Relaxed structures: Hf2InC

The crystal structure of Hf2InC was changed from P63/mmc to R-3m or R3m. The composition was held, and the atoms and the lattice relaxed within each structure's symmetry.

Hf2InC (P63/mmc), relaxed in vdW-DF-cx (VASP):
{"group": "P6_3/mmc", "cell": {"a": 3.296, "c": 14.709}, "sites": [["C", "2a", 0, 0, 0], ["Hf", "4f", "1/3", "2/3", 0.5826], ["In", "2c", "1/3", "2/3", 0.25]]}

Hf2InC (P63/mmc), relaxed in TM (VASP):
{"group": "P6_3/mmc", "cell": {"a": 3.288, "c": 14.747}, "sites": [["C", "2a", 0, 0, 0], ["Hf", "4f", "1/3", "2/3", 0.5823], ["In", "2c", "1/3", "2/3", 0.25]]}

Hf2InC (P63/mmc), relaxed in r2SCAN+SOC (our DFT code):
{"group": "P6_3/mmc", "cell": {"a": 3.312, "c": 14.78}, "sites": [["C", "2a", 0, 0, 0], ["Hf", "4f", "1/3", "2/3", 0.5823], ["In", "2c", "1/3", "2/3", 0.25]]}

Hf2InC (P63/mmc), relaxed in HSE06 (our DFT code):
{"group": "P6_3/mmc", "cell": {"a": 3.316, "c": 14.82}, "sites": [["C", "2a", 0, 0, 0], ["Hf", "4f", "1/3", "2/3", 0.5821], ["In", "2c", "1/3", "2/3", 0.25]]}

Hf2InC (R3m), relaxed in vdW-DF-cx (VASP):
{"group": "R3m", "cell": {"a": 3.287, "c": 22.191}, "sites": [["C", "3a", 0, 0, 0.6136], ["Hf", "3a", 0, 0, 0.0007], ["Hf", "3a", 0, 0, 0.2241], ["In", "3a", 0, 0, 0.4459]]}

Hf2InC (R3m), relaxed in TM (VASP):
{"group": "R3m", "cell": {"a": 3.279, "c": 22.231}, "sites": [["C", "3a", 0, 0, 0.3865], ["Hf", "3a", 0, 0, 0.7757], ["Hf", "3a", 0, 0, 0.9995], ["In", "3a", 0, 0, 0.5541]]}

Hf2InC (R3m), relaxed in r2SCAN+SOC (our DFT code):
{"group": "R3m", "cell": {"a": 3.303, "c": 22.315}, "sites": [["C", "3a", 0, 0, 0.6138], ["Hf", "3a", 0, 0, 0.0004], ["Hf", "3a", 0, 0, 0.2243], ["In", "3a", 0, 0, 0.4459]]}
